Relaxed structures: Rb3KAu2Sb2

In Rb3KAu2Sb2, one Rb atom in 12 (site 1 of 3) was replaced by Na, Sr or Cs. All runs used one cell of 32 atoms, in which the atoms and the lattice relaxed.

Rb3KAu2Sb2 (Pm), relaxed in r2SCAN:
{"group": "Pm", "cell": {"a": 6.534, "b": 6.857, "c": 6.951, "beta": 107.93}, "sites": [["Au", "2c", 0.4967, 0.2518, 0.832], ["K", "1b", 0.3226, 0.5, 0.3603], ["Rb", "1a", 0.0095, 0, 0.9912], ["Rb", "1a", 0.6639, 0, 0.3158], ["Rb", "1b", 0.9798, 0.5, 0.6853], ["Sb", "1a", 0.2511, 0, 0.5711], ["Sb", "1b", 0.7336, 0.5, 0.1044]]}

Rb3KAu2Sb2 (Pm), relaxed in PBEsol:
{"group": "Pm", "cell": {"a": 6.523, "b": 6.67, "c": 6.855, "beta": 107.41}, "sites": [["Au", "2c", 0.4964, 0.2513, 0.8323], ["K", "1b", 0.3239, 0.5, 0.3527], ["Rb", "1a", 0.0107, 0, 0.9952], ["Rb", "1a", 0.6637, 0, 0.324], ["Rb", "1b", 0.9785, 0.5, 0.6808], ["Sb", "1a", 0.2447, 0, 0.5697], ["Sb", "1b", 0.7396, 0.5, 0.1052]]}

Rb3KAu2Sb2 (Pm), relaxed in HSE06:
{"group": "Pm", "cell": {"a": 6.65, "b": 6.86, "c": 6.919, "beta": 107.94}, "sites": [["Au", "2c", 0.4962, 0.2512, 0.8327], ["K", "1b", 0.3232, 0.5, 0.3481], ["Rb", "1a", 0.0091, 0, 0.9975], ["Rb", "1a", 0.6636, 0, 0.3274], ["Rb", "1b", 0.9804, 0.5, 0.6787], ["Sb", "1a", 0.2472, 0, 0.5755], ["Sb", "1b", 0.7379, 0.5, 0.0996]]}

Na substituting for Rb (site 1 of 3) in Rb3KAu2Sb2 (Pm), 1 in 12, relaxed in r2SCAN:
32
Lattice="-4.5521 -6.7953 -6.4998 4.5521 -6.7953 6.4998 -8.6437 0 6.4652" pbc="T T T"
Rb -7.523 -6.795 -4.23
Sb -4.073 -6.795 -2.79
Au -2.944 -8.569 -1.148
Au -2.944 -5.022 -1.148
Rb -6.565 -6.795 -0.053
Sb -1.968 -10.285 0.654
Sb -1.968 -3.306 0.654
Rb -9.528 -6.795 2.001
Rb -2.913 -6.795 2.043
K 1.463 -10.258 2.136
K 1.463 -3.332 2.136
K -5.178 -10.175 2.36
K -5.178 -3.416 2.36
Sb 0.421 -6.795 3.618
Sb -6.176 -6.795 3.683
Rb -8.141 -10.22 4.405
Rb -1.381 -10.142 4.397
Rb -8.141 -3.37 4.405
Rb -1.381 -3.449 4.397
Au -5.004 -8.467 5.384
Au 1.653 -8.35 5.403
Au 1.653 -5.241 5.403
Au -5.004 -5.124 5.384
Au -5.028 -11.801 5.454
Au -5.028 -1.79 5.454
Na 4.297 -6.795 6.32
Rb -8.635 -6.795 6.383
Rb -1.933 -6.795 6.515
Sb -3.855 -10.113 7.132
Sb -3.855 -3.478 7.132
Rb -4.941 -6.795 8.616
Sb -1.812 -6.795 10.534

Na substituting for Rb (site 1 of 3) in Rb3KAu2Sb2 (Pm), 1 in 12, relaxed in PBEsol:
32
Lattice="-4.5625 -6.6163 -6.4662 4.5625 -6.6163 6.4662 -8.5769 0 6.3711" pbc="T T T"
Rb -7.509 -6.616 -4.185
Sb -4.078 -6.616 -2.79
Au -2.938 -8.361 -1.154
Au -2.938 -4.871 -1.154
Rb -6.525 -6.616 -0.07
Sb -1.936 -10.023 0.659
Sb -1.936 -3.209 0.659
Rb -9.479 -6.616 1.965
Rb -2.908 -6.616 2.06
K -5.138 -9.91 2.277
K -5.138 -3.322 2.277
Sb -6.172 -6.616 3.614
Sb 0.413 -6.616 3.566
Rb -8.109 -9.951 4.311
Rb -1.364 -9.877 4.33
Rb -1.364 -3.356 4.33
Rb -8.109 -3.281 4.311
Au -4.959 -8.232 5.32
Au -4.959 -5 5.32
Au -4.986 -11.461 5.381
Au 1.654 -8.127 5.365
Au 1.654 -5.105 5.365
Au -4.986 -1.771 5.381
Rb -8.573 -6.616 6.307
Na 4.324 -6.616 6.338
Rb -1.865 -6.616 6.466
Sb -3.772 -9.833 7.065
Sb -3.772 -3.4 7.065
K -7.094 -9.981 8.44
K -7.094 -3.251 8.44
Rb -4.88 -6.616 8.57
Sb -1.765 -6.616 10.438

Na substituting for Rb (site 1 of 3) in Rb3KAu2Sb2 (Pm), 1 in 12, relaxed in HSE06:
32
Lattice="-4.6103 -6.8088 -6.5057 4.6103 -6.8088 6.5057 -8.7412 0 6.462" pbc="T T T"
Rb -7.595 -6.809 -4.24
Sb -4.15 -6.809 -2.781
Au -2.988 -8.57 -1.145
Au -2.988 -5.047 -1.145
Rb -6.644 -6.809 -0.033
Sb -1.951 -10.282 0.63
Sb -1.951 -3.336 0.63
K 1.482 -10.289 2.092
Rb -9.647 -6.809 2.069
Rb -2.945 -6.809 2.109
K 1.482 -3.329 2.092
K -5.219 -10.189 2.284
K -5.219 -3.428 2.284
Sb -6.25 -6.809 3.696
Sb 0.417 -6.809 3.677
Rb -8.229 -10.246 4.368
Rb -1.413 -10.167 4.374
Rb -1.413 -3.451 4.374
Rb -8.229 -3.371 4.368
Au -5.065 -8.486 5.385
Au 1.669 -8.398 5.41
Au 1.669 -5.219 5.41
Au -5.065 -5.132 5.385
Au -5.102 -11.842 5.461
Au -5.102 -1.776 5.461
Rb -8.708 -6.809 6.422
Na 4.423 -6.809 6.361
Rb -1.981 -6.809 6.547
Sb -3.909 -10.145 7.115
Sb -3.909 -3.473 7.115
Rb -5.02 -6.809 8.674
Sb -1.816 -6.809 10.516

Sr substituting for Rb (site 1 of 3) in Rb3KAu2Sb2 (Pm), 1 in 12, relaxed in r2SCAN:
32
Lattice="-4.6357 -6.7797 -6.4289 4.6357 -6.7797 6.4289 -8.7235 0 6.3375" pbc="T T T"
Rb -7.877 -6.78 -3.945
Sb -4.134 -6.78 -2.875
Au -2.995 -8.573 -1.187
Au -2.995 -4.987 -1.187
Rb -6.596 -6.78 -0.089
Rb -0.088 -6.78 -0.09
Sb -1.926 -10.283 0.629
Sb -1.926 -3.277 0.629
Rb -9.587 -6.78 1.996
Rb -2.966 -6.78 2.024
K -5.189 -10.11 2.247
K -5.189 -3.45 2.247
Sb 0.399 -6.78 3.549
Sb -6.247 -6.78 3.633
Rb -8.201 -10.12 4.251
Rb -1.286 -10.117 4.264
Rb -8.201 -3.439 4.251
Rb -1.286 -3.442 4.264
Au -5.014 -8.481 5.258
Au 1.753 -8.269 5.337
Au 1.753 -5.291 5.337
Au -5.014 -5.078 5.258
Au -5.178 -11.802 5.392
Au -5.178 -1.757 5.392
Rb -1.984 -6.78 6.395
Sr 4.323 -6.78 6.607
Sb -3.809 -10.145 6.947
Sb -3.809 -3.414 6.947
K -7.144 -10.145 8.442
Rb -5.028 -6.78 8.436
K -7.144 -3.414 8.442
Sb -1.986 -6.78 10.446

Sr substituting for Rb (site 1 of 3) in Rb3KAu2Sb2 (Pm), 1 in 12, relaxed in PBEsol:
32
Lattice="-4.6116 -6.5644 -6.4748 4.6116 -6.5644 6.4748 -8.615 0 6.3371" pbc="T T T"
Rb -7.83 -6.564 -3.866
Sb -4.055 -6.564 -2.875
Au -2.953 -8.338 -1.212
Au -2.953 -4.791 -1.212
Rb -6.431 -6.564 -0.059
Sb -1.938 -9.96 0.652
Sb -1.938 -3.169 0.652
Rb -9.45 -6.564 1.93
Rb -2.912 -6.564 2.123
K -5.167 -9.804 2.23
K -5.167 -3.324 2.23
Sb 0.456 -6.564 3.507
Sb -6.193 -6.564 3.642
Rb -8.2 -9.8 4.205
Rb -8.2 -3.329 4.205
Rb -1.304 -9.794 4.253
Rb -1.304 -3.335 4.253
Au -4.955 -8.249 5.254
Au -4.955 -4.88 5.254
Au -5.126 -11.337 5.388
Au 1.695 -8.018 5.374
Au 1.695 -5.111 5.374
Au -5.126 -1.792 5.388
Rb -8.663 -6.564 6.266
Rb -1.817 -6.564 6.42
Sr 4.258 -6.564 6.673
Sb -3.676 -9.803 6.988
Sb -3.676 -3.325 6.988
K -7.025 -9.816 8.353
Rb -4.875 -6.564 8.438
K -7.025 -3.313 8.353
Sb -1.953 -6.564 10.561

Sr substituting for Rb (site 1 of 3) in Rb3KAu2Sb2 (Pm), 1 in 12, relaxed in HSE06:
32
Lattice="-4.6683 -6.814 -6.4729 4.6683 -6.814 6.4729 -8.7975 0 6.39" pbc="T T T"
Rb -7.946 -6.814 -3.921
Sb -4.206 -6.814 -2.873
Au -2.987 -8.541 -1.198
Au -2.987 -5.087 -1.198
Rb -6.64 -6.814 -0.05
Sb -1.951 -10.286 0.558
Sb -1.951 -3.342 0.558
Rb -9.682 -6.814 2.084
Rb -2.941 -6.814 2.113
K -5.227 -10.143 2.189
K -5.227 -3.485 2.189
Sb 0.416 -6.814 3.605
Sb -6.268 -6.814 3.65
Rb -8.27 -10.168 4.244
Rb -8.27 -3.46 4.244
Rb -1.341 -10.163 4.276
Rb -1.341 -3.465 4.276
Au -5.05 -8.517 5.288
Au -5.05 -5.111 5.288
Au -5.235 -11.871 5.444
Au 1.714 -8.286 5.445
Au 1.714 -5.342 5.445
Au -5.235 -1.757 5.444
Rb -8.766 -6.814 6.35
Rb -1.962 -6.814 6.472
Sr 4.361 -6.814 6.645
Sb -3.875 -10.196 6.984
Sb -3.875 -3.432 6.984
K -7.221 -10.18 8.496
Rb -5.059 -6.814 8.533
K -7.221 -3.448 8.496
Sb -2.007 -6.814 10.535

Cs substituting for Rb (site 1 of 3) in Rb3KAu2Sb2 (Pm), 1 in 12, relaxed in r2SCAN:
32
Lattice="-4.385 -6.881 -6.615 4.385 -6.881 6.615 -8.6175 0 6.79" pbc="T T T"
Sb -3.944 -6.881 -2.794
Au -2.933 -8.595 -1.044
Au -2.933 -5.167 -1.044
Rb -6.387 -6.881 0.028
Cs -12.832 -6.881 0.091
Sb -1.971 -10.299 0.747
Sb -1.971 -3.463 0.747
Rb -9.338 -6.881 2.217
Rb -2.834 -6.881 2.161
K 1.302 -10.313 2.447
K 1.302 -3.449 2.447
K -5.189 -10.326 2.471
K -5.189 -3.436 2.471
Sb 0.475 -6.881 3.822
Sb -6.06 -6.881 3.903
Rb -1.632 -10.35 4.615
Rb -1.632 -3.412 4.615
Rb -8.107 -10.308 4.696
Rb -8.107 -3.454 4.696
Au 1.446 -8.653 5.546
Au 1.446 -5.109 5.546
Au -5.011 -12.05 5.575
Au -5.042 -8.629 5.623
Au -5.042 -5.133 5.623
Au -5.011 -1.712 5.575
Rb -2.014 -6.881 6.598
Rb -8.522 -6.881 6.737
Sb -4.124 -10.354 7.427
Sb -4.124 -3.408 7.427
Rb 1.583 -6.881 8.701
Rb -4.939 -6.881 8.794
Sb -1.599 -6.881 10.4

Cs substituting for Rb (site 1 of 3) in Rb3KAu2Sb2 (Pm), 1 in 12, relaxed in PBEsol:
32
Lattice="-4.4303 -6.6898 -6.5691 4.4303 -6.6898 6.5691 -8.5603 0 6.6459" pbc="T T T"
Sb -4.017 -6.69 -2.803
Au -2.942 -8.343 -1.051
Au -2.942 -5.036 -1.051
Cs -12.842 -6.69 0.024
Rb -6.389 -6.69 0.011
Sb -1.911 -10.003 0.724
Sb -1.911 -3.377 0.724
Rb -9.34 -6.69 2.187
Rb -2.832 -6.69 2.171
K -5.134 -10.036 2.345
K -5.134 -3.344 2.345
K 1.347 -10.031 2.38
K 1.347 -3.349 2.38
Sb -6.066 -6.69 3.799
Sb 0.457 -6.69 3.785
Rb -1.593 -10.06 4.516
Rb -8.047 -10.028 4.549
Rb -8.047 -3.351 4.549
Rb -1.593 -3.32 4.516
Au -4.973 -11.73 5.481
Au -4.997 -8.386 5.517
Au 1.49 -8.421 5.49
Au -4.997 -4.993 5.517
Au 1.49 -4.959 5.49
Au -4.973 -1.65 5.481
Rb -1.977 -6.69 6.538
Rb -8.46 -6.69 6.623
Sb -4.027 -10.068 7.312
Sb -4.027 -3.311 7.312
Rb -4.898 -6.69 8.71
Rb 1.616 -6.69 8.659
Sb -1.579 -6.69 10.257

Cs substituting for Rb (site 1 of 3) in Rb3KAu2Sb2 (Pm), 1 in 12, relaxed in HSE06:
32
Lattice="-4.5133 -6.8861 -6.5906 4.5133 -6.8861 6.5906 -8.7609 0 6.6929" pbc="T T T"
Sb -4.093 -6.886 -2.757
Au -3.004 -8.597 -1.048
Au -3.004 -5.175 -1.048
Rb -6.561 -6.886 0.04
Cs -13.15 -6.886 0.063
Sb -1.955 -10.309 0.687
Sb -1.955 -3.463 0.687
Rb -9.559 -6.886 2.241
Rb -2.921 -6.886 2.208
K -5.238 -10.338 2.329
K -5.238 -3.434 2.329
K 1.387 -10.32 2.353
K 1.387 -3.452 2.353
Sb 0.447 -6.886 3.832
Sb -6.212 -6.886 3.872
Rb -1.605 -10.353 4.52
Rb -1.605 -3.42 4.52
Rb -8.199 -10.313 4.568
Rb -8.199 -3.459 4.568
Au -5.092 -12.063 5.514
Au 1.503 -8.65 5.516
Au 1.503 -5.122 5.516
Au -5.092 -1.709 5.514
Au -5.12 -8.627 5.557
Au -5.12 -5.146 5.557
Rb -2.054 -6.886 6.592
Rb -8.696 -6.886 6.687
Sb -4.118 -10.357 7.311
Sb -4.118 -3.415 7.311
Rb 1.622 -6.886 8.739
Rb -5.036 -6.886 8.793
Sb -1.632 -6.886 10.355
